Relaxed structures: AgCN4H4

One point defect at a time was put into AgCN4H4: H vacancy (site 4 of 4); N-on-C antisite; H interstitial. The perfect cell has 40 atoms. Its lattice was held, and the atoms relaxed.

A neutral H vacancy (site 4 of 4) in AgCN4H4 (P-1), 40-atom cell, spin-polarized, relaxed in rVV10:
39
Lattice="-1.5496 3.656 -5.6683 3.8081 -2.3073 -5.8229 -6.0452 -5.997 0.1186" pbc="T T T"
N 1.457 0.784 -10.179
Ag -2.922 -3.693 -9.99
N 0.399 0.899 -9.618
H -1.65 -1.328 -9.382
N 0.966 -1.982 -8.08
H 2.028 0.295 -7.813
N -0.095 -1.915 -7.57
Ag -2.783 -3.318 -7.056
N -1.168 -1.785 -7.041
H -2.66 -6.049 -6.871
N -3.491 -5.439 -6.852
H -2.286 -0.059 -6.875
N -3.12 0.547 -6.842
H -0.382 -4.8 -6.664
H -0.121 0.947 -6.612
H 1.449 -0.824 -5.771
C -4.302 -5.757 -5.651
C 0.164 -5.003 -5.74
C 0.495 1.112 -5.715
H -5.257 -3.822 -5.593
H -4.118 -0.89 -5.622
C -3.913 0.205 -5.637
H -3.684 -5.59 -4.756
H -3.306 0.408 -4.738
N -0.623 -5.159 -4.581
H -1.448 -4.54 -4.565
N -0.319 0.79 -4.517
H -1.156 1.393 -4.504
N -2.63 -2.895 -4.336
Ag -0.985 -1.356 -4.301
N -3.694 -2.745 -3.799
H -5.845 -4.937 -3.555
N 0.903 -2.685 -3.41
N -4.752 -2.64 -3.285
N -3.205 -5.639 -2.278
H -2.103 -3.374 -2.011
N -4.25 -5.566 -1.735
Ag -0.932 -0.958 -1.338
N -5.302 -5.447 -1.164

A neutral H vacancy (site 4 of 4) in AgCN4H4 (P-1), 40-atom cell, spin-polarized, relaxed in r2SCAN+D3(BJ)-ATM:
39
Lattice="-1.5735 3.6517 -5.5953 3.7376 -2.3069 -5.7141 -5.9657 -5.9678 0.0839" pbc="T T T"
N 1.348 0.798 -10.028
Ag -2.956 -3.683 -9.868
N 0.298 0.915 -9.486
H -1.725 -1.341 -9.236
N 0.957 -2 -7.954
N -4.688 -1.993 -7.86
H 2.004 0.304 -7.693
N -0.089 -1.921 -7.445
Ag -2.79 -3.275 -6.959
N -1.145 -1.791 -6.919
H -2.621 -5.991 -6.78
N -3.452 -5.398 -6.768
H -2.281 -0.024 -6.789
N -3.11 0.57 -6.76
H -0.396 -4.766 -6.567
H -0.145 0.928 -6.535
H 1.416 -0.815 -5.672
C -4.266 -5.724 -5.589
C 0.134 -4.985 -5.645
H -4.106 -0.864 -5.558
C -3.903 0.223 -5.573
C 0.452 1.099 -5.635
H -5.229 -3.81 -5.55
H -3.667 -5.548 -4.692
H -3.308 0.426 -4.676
N -0.664 -5.169 -4.503
H -1.477 -4.553 -4.491
N -0.365 0.772 -4.459
H -1.195 1.366 -4.451
N -2.673 -2.864 -4.294
Ag -1.013 -1.366 -4.258
N -3.724 -2.71 -3.766
H 0.14 1.036 -3.617
N 0.833 -2.656 -3.366
N -4.77 -2.593 -3.26
H -2.057 -3.343 -1.998
N -4.152 -5.563 -1.735
Ag -0.915 -0.942 -1.33
N -5.194 -5.442 -1.182

A neutral H interstitial in AgCN4H4 (P-1), 40-atom cell, spin-polarized, relaxed in r2SCAN+D3(BJ):
41
Lattice="-1.5708 3.6392 -5.5813 3.734 -2.2974 -5.6995 -5.9618 -5.9486 0.0848" pbc="T T T"
Ag -3.148 -3.435 -9.934
N 1.444 0.851 -9.949
N 0.383 0.98 -9.422
H -1.702 -1.288 -9.164
H -1.483 -4.599 -8.584
N 1.049 -1.854 -7.937
N -4.659 -2.072 -7.795
H -3.904 -5.615 -7.601
N -0.025 -1.819 -7.487
N -1.111 -1.728 -7.014
Ag -2.733 -3.229 -6.921
H -2.58 -5.981 -6.77
N -3.387 -5.353 -6.764
H -2.367 -0.031 -6.844
N -3.18 0.584 -6.795
H -0.094 0.97 -6.563
H -0.474 -4.913 -6.503
C 0.494 1.146 -5.659
C -4.214 -5.647 -5.584
C 0.138 -4.767 -5.612
H -5.186 -3.745 -5.553
H 0.442 -3.714 -5.589
H -4.264 -0.764 -5.562
H 1.473 -0.759 -5.639
C -3.948 0.283 -5.58
H -3.634 -5.427 -4.683
H -3.305 0.436 -4.71
N -0.319 0.81 -4.483
H -1.139 1.419 -4.461
N -0.669 -5.101 -4.429
H -1.455 -4.445 -4.369
N -2.588 -2.796 -4.333
Ag -1.07 -1.249 -4.349
N -3.609 -2.401 -3.792
H -5.747 -4.862 -3.573
N 0.902 -2.581 -3.35
N -4.537 -3.027 -3.155
H -2.172 -3.298 -2.026
N -4.139 -5.602 -1.723
Ag -0.864 -0.978 -1.412
N -5.199 -5.442 -1.217

A neutral H interstitial in AgCN4H4 (P-1), 40-atom cell, spin-polarized, relaxed in rVV10:
41
Lattice="-1.5496 3.656 -5.6683 3.8081 -2.3073 -5.8229 -6.0452 -5.997 0.1186" pbc="T T T"
Ag -3.129 -3.447 -10.083
N 1.567 0.853 -10.122
N 0.49 0.97 -9.587
H -1.649 -1.296 -9.327
H -1.416 -4.64 -8.781
N 1.045 -1.863 -8.067
N -4.713 -2.099 -7.878
H -3.963 -5.668 -7.709
N -0.042 -1.831 -7.616
N -1.143 -1.731 -7.14
Ag -2.71 -3.302 -7.045
H -2.627 -6.061 -6.881
N -3.432 -5.415 -6.866
H -2.386 -0.071 -6.94
N -3.199 0.561 -6.883
H -0.073 1.007 -6.657
H -0.455 -4.935 -6.603
H 1.49 -0.766 -5.766
C 0.538 1.17 -5.757
C -4.261 -5.699 -5.669
C 0.17 -4.797 -5.709
H 0.482 -3.74 -5.682
H -5.207 -3.767 -5.615
H -4.289 -0.789 -5.633
C -3.967 0.265 -5.65
H -3.66 -5.498 -4.768
H -3.309 0.415 -4.78
N -0.27 0.843 -4.558
N -0.644 -5.125 -4.513
H -1.092 1.467 -4.526
H -1.432 -4.453 -4.45
N -2.534 -2.82 -4.366
Ag -1.042 -1.227 -4.412
N -3.58 -2.422 -3.844
H -5.764 -4.884 -3.612
N 0.978 -2.629 -3.421
N -4.515 -3.055 -3.195
H -2.227 -3.332 -2.03
N -4.233 -5.645 -1.733
Ag -0.865 -1.017 -1.43
N -5.316 -5.472 -1.241
